Relaxed structures: LuBiO2

A uniaxial stress strained LuBiO2 along [0001]. Positive strain is tensile. Indices refer to the conventional cell of the ordered crystal (R-3m). The atoms and the rest of the lattice relaxed, so that the only stress is the imposed one.

LuBiO2 (R-3m), relaxed in PBEsol (VASP):
{"group": "R-3m", "cell": {"a": 3.413, "c": 20.628}, "sites": [["Bi", "3b", 0, 0, 0.5], ["Lu", "3a", 0, 0, 0], ["O", "6c", 0, 0, 0.3847]]}

LuBiO2 (R-3m), -1.5% uniaxial strain along [0001], relaxed in r2SCAN (VASP):
{"group": "R-3m", "cell": {"a": 3.448, "c": 20.406}, "sites": [["Bi", "3b", 0, 0, 0.5], ["Lu", "3a", 0, 0, 0], ["O", "6c", 0, 0, 0.3842]]}

LuBiO2 (R-3m), -1.5% uniaxial strain along [0001], relaxed in PBEsol (VASP):
{"group": "R-3m", "cell": {"a": 3.426, "c": 20.318}, "sites": [["Bi", "3b", 0, 0, 0.5], ["Lu", "3a", 0, 0, 0], ["O", "6c", 0, 0, 0.3842]]}

LuBiO2 (R-3m), -0.75% uniaxial strain along [0001], relaxed in r2SCAN (VASP):
{"group": "R-3m", "cell": {"a": 3.442, "c": 20.562}, "sites": [["Bi", "3b", 0, 0, 0.5], ["Lu", "3a", 0, 0, 0], ["O", "6c", 0, 0, 0.3845]]}

LuBiO2 (R-3m), -0.75% uniaxial strain along [0001], relaxed in PBEsol (VASP):
{"group": "R-3m", "cell": {"a": 3.42, "c": 20.473}, "sites": [["Bi", "3b", 0, 0, 0.5], ["Lu", "3a", 0, 0, 0], ["O", "6c", 0, 0, 0.3845]]}

LuBiO2 (R-3m), +0.75% uniaxial strain along [0001], relaxed in r2SCAN (VASP):
{"group": "R-3m", "cell": {"a": 3.429, "c": 20.872}, "sites": [["Bi", "3b", 0, 0, 0.5], ["Lu", "3a", 0, 0, 0], ["O", "6c", 0, 0, 0.3848]]}

LuBiO2 (R-3m), +0.75% uniaxial strain along [0001], relaxed in PBEsol (VASP):
{"group": "R-3m", "cell": {"a": 3.407, "c": 20.782}, "sites": [["Bi", "3b", 0, 0, 0.5], ["Lu", "3a", 0, 0, 0], ["O", "6c", 0, 0, 0.3848]]}

LuBiO2 (R-3m), +1.5% uniaxial strain along [0001], relaxed in r2SCAN (VASP):
{"group": "R-3m", "cell": {"a": 3.424, "c": 21.028}, "sites": [["Bi", "3b", 0, 0, 0.5], ["Lu", "3a", 0, 0, 0], ["O", "6c", 0, 0, 0.3849]]}

LuBiO2 (R-3m), +1.5% uniaxial strain along [0001], relaxed in PBEsol (VASP):
{"group": "R-3m", "cell": {"a": 3.401, "c": 20.937}, "sites": [["Bi", "3b", 0, 0, 0.5], ["Lu", "3a", 0, 0, 0], ["O", "6c", 0, 0, 0.385]]}

LuBiO2 (R-3m), +1.5% uniaxial strain along [0001], other dimensions held, relaxed in r2SCAN (VASP):
{"group": "R-3m", "cell": {"a": 3.435, "c": 21.028}, "sites": [["Bi", "3b", 0, 0, 0.5], ["Lu", "3a", 0, 0, 0], ["O", "6c", 0, 0, 0.3848]]}

LuBiO2 (R-3m), +1.5% uniaxial strain along [0001], other dimensions held, relaxed in PBEsol (VASP):
{"group": "R-3m", "cell": {"a": 3.413, "c": 20.937}, "sites": [["Bi", "3b", 0, 0, 0.5], ["Lu", "3a", 0, 0, 0], ["O", "6c", 0, 0, 0.3848]]}
